Relaxed structures: Ni2CuSn

Biaxial strain was applied to Ni2CuSn in the (0001) plane. Positive strain is tensile. Indices refer to the conventional cell of the ordered crystal (P3m1). On the cubic axes of the simpler crystal in which Ni and Cu aren't told apart, (0001) is of the type {111}. The atoms and the rest of the lattice relaxed, so that the only stress is the imposed one.

Ni2CuSn (P3m1), unstable to distortion according to a learned potential, relaxed in r2SCAN:
{"group": "P3m1", "cell": {"a": 4.186, "c": 10.269}, "sites": [["Cu", "1a", 0, 0, 0.5018], ["Cu", "1a", 0, 0, 0.7566], ["Cu", "1b", "1/3", "2/3", 0.832], ["Ni", "1a", 0, 0, 0.2564], ["Ni", "1b", "1/3", "2/3", 0.0799], ["Ni", "1b", "1/3", "2/3", 0.5787], ["Ni", "1c", "2/3", "1/3", 0.1657], ["Ni", "1c", "2/3", "1/3", 0.413], ["Ni", "1c", "2/3", "1/3", 0.9158], ["Sn", "1a", 0, 0, 0.0103], ["Sn", "1b", "1/3", "2/3", 0.328], ["Sn", "1c", "2/3", "1/3", 0.6619]]}

Ni2CuSn (P3m1), -1.5% biaxial strain in the (0001) plane, relaxed in PBE:
{"group": "P3m1", "cell": {"a": 4.176, "c": 10.519}, "sites": [["Cu", "1a", 0, 0, 0.501], ["Cu", "1a", 0, 0, 0.7589], ["Cu", "1b", "1/3", "2/3", 0.8321], ["Ni", "1a", 0, 0, 0.255], ["Ni", "1b", "1/3", "2/3", 0.0812], ["Ni", "1b", "1/3", "2/3", 0.5765], ["Ni", "1c", "2/3", "1/3", 0.1661], ["Ni", "1c", "2/3", "1/3", 0.4145], ["Ni", "1c", "2/3", "1/3", 0.9148], ["Sn", "1a", 0, 0, 0.0105], ["Sn", "1b", "1/3", "2/3", 0.3276], ["Sn", "1c", "2/3", "1/3", 0.6619]]}

Ni2CuSn (P3m1), -1.5% biaxial strain in the (0001) plane, relaxed in r2SCAN:
{"group": "P3m1", "cell": {"a": 4.123, "c": 10.385}, "sites": [["Cu", "1a", 0, 0, 0.5007], ["Cu", "1a", 0, 0, 0.7584], ["Cu", "1b", "1/3", "2/3", 0.8323], ["Ni", "1a", 0, 0, 0.2544], ["Ni", "1b", "1/3", "2/3", 0.0818], ["Ni", "1b", "1/3", "2/3", 0.5768], ["Ni", "1c", "2/3", "1/3", 0.1662], ["Ni", "1c", "2/3", "1/3", 0.4147], ["Ni", "1c", "2/3", "1/3", 0.9149], ["Sn", "1a", 0, 0, 0.0099], ["Sn", "1b", "1/3", "2/3", 0.328], ["Sn", "1c", "2/3", "1/3", 0.662]]}

Ni2CuSn (P3m1), -3% biaxial strain in the (0001) plane, relaxed in PBE:
{"group": "P3m1", "cell": {"a": 4.112, "c": 10.672}, "sites": [["Cu", "1a", 0, 0, 0.4994], ["Cu", "1a", 0, 0, 0.7615], ["Cu", "1b", "1/3", "2/3", 0.8327], ["Ni", "1a", 0, 0, 0.2522], ["Ni", "1b", "1/3", "2/3", 0.0839], ["Ni", "1b", "1/3", "2/3", 0.574], ["Ni", "1c", "2/3", "1/3", 0.1666], ["Ni", "1c", "2/3", "1/3", 0.4165], ["Ni", "1c", "2/3", "1/3", 0.9134], ["Sn", "1a", 0, 0, 0.0102], ["Sn", "1b", "1/3", "2/3", 0.3276], ["Sn", "1c", "2/3", "1/3", 0.6619]]}

Ni2CuSn (P3m1), -3% biaxial strain in the (0001) plane, relaxed in r2SCAN:
{"group": "P3m1", "cell": {"a": 4.061, "c": 10.534}, "sites": [["Cu", "1a", 0, 0, 0.4992], ["Cu", "1a", 0, 0, 0.761], ["Cu", "1b", "1/3", "2/3", 0.8328], ["Ni", "1a", 0, 0, 0.2516], ["Ni", "1b", "1/3", "2/3", 0.0844], ["Ni", "1b", "1/3", "2/3", 0.5743], ["Ni", "1c", "2/3", "1/3", 0.1667], ["Ni", "1c", "2/3", "1/3", 0.4167], ["Ni", "1c", "2/3", "1/3", 0.9135], ["Sn", "1a", 0, 0, 0.0096], ["Sn", "1b", "1/3", "2/3", 0.328], ["Sn", "1c", "2/3", "1/3", 0.6621]]}

Ni2CuSn (P3m1), -4.5% biaxial strain in the (0001) plane, relaxed in PBE:
{"group": "P3m1", "cell": {"a": 4.049, "c": 10.9}, "sites": [["Cu", "1a", 0, 0, 0.4972], ["Cu", "1a", 0, 0, 0.7651], ["Cu", "1b", "1/3", "2/3", 0.8336], ["Ni", "1a", 0, 0, 0.248], ["Ni", "1b", "1/3", "2/3", 0.0883], ["Ni", "1b", "1/3", "2/3", 0.5702], ["Ni", "1c", "2/3", "1/3", 0.1673], ["Ni", "1c", "2/3", "1/3", 0.4193], ["Ni", "1c", "2/3", "1/3", 0.9115], ["Sn", "1a", 0, 0, 0.0098], ["Sn", "1b", "1/3", "2/3", 0.3278], ["Sn", "1c", "2/3", "1/3", 0.6619]]}

Ni2CuSn (P3m1), -4.5% biaxial strain in the (0001) plane, relaxed in r2SCAN:
{"group": "P3m1", "cell": {"a": 3.998, "c": 10.749}, "sites": [["Cu", "1a", 0, 0, 0.4972], ["Cu", "1a", 0, 0, 0.7646], ["Cu", "1b", "1/3", "2/3", 0.8334], ["Ni", "1a", 0, 0, 0.2477], ["Ni", "1b", "1/3", "2/3", 0.0884], ["Ni", "1b", "1/3", "2/3", 0.5708], ["Ni", "1c", "2/3", "1/3", 0.1673], ["Ni", "1c", "2/3", "1/3", 0.4194], ["Ni", "1c", "2/3", "1/3", 0.9116], ["Sn", "1a", 0, 0, 0.0093], ["Sn", "1b", "1/3", "2/3", 0.3281], ["Sn", "1c", "2/3", "1/3", 0.6621]]}

Ni2CuSn (P3m1), -4.5% biaxial strain in the (0001) plane, other dimensions held, relaxed in PBE:
{"group": "P3m1", "cell": {"a": 4.049, "c": 10.401}, "sites": [["Cu", "1a", 0, 0, 0.5002], ["Cu", "1a", 0, 0, 0.759], ["Cu", "1b", "1/3", "2/3", 0.8324], ["Ni", "1a", 0, 0, 0.2524], ["Ni", "1b", "1/3", "2/3", 0.0833], ["Ni", "1b", "1/3", "2/3", 0.5759], ["Ni", "1c", "2/3", "1/3", 0.1665], ["Ni", "1c", "2/3", "1/3", 0.4165], ["Ni", "1c", "2/3", "1/3", 0.914], ["Sn", "1a", 0, 0, 0.0088], ["Sn", "1b", "1/3", "2/3", 0.3284], ["Sn", "1c", "2/3", "1/3", 0.6627]]}

Ni2CuSn (P3m1), -4.5% biaxial strain in the (0001) plane, other dimensions held, relaxed in r2SCAN:
{"group": "P3m1", "cell": {"a": 3.998, "c": 10.27}, "sites": [["Cu", "1a", 0, 0, 0.5], ["Cu", "1a", 0, 0, 0.7587], ["Cu", "1b", "1/3", "2/3", 0.8325], ["Ni", "1a", 0, 0, 0.2519], ["Ni", "1b", "1/3", "2/3", 0.0837], ["Ni", "1b", "1/3", "2/3", 0.5761], ["Ni", "1c", "2/3", "1/3", 0.1665], ["Ni", "1c", "2/3", "1/3", 0.4166], ["Ni", "1c", "2/3", "1/3", 0.9141], ["Sn", "1a", 0, 0, 0.0084], ["Sn", "1b", "1/3", "2/3", 0.3287], ["Sn", "1c", "2/3", "1/3", 0.6628]]}
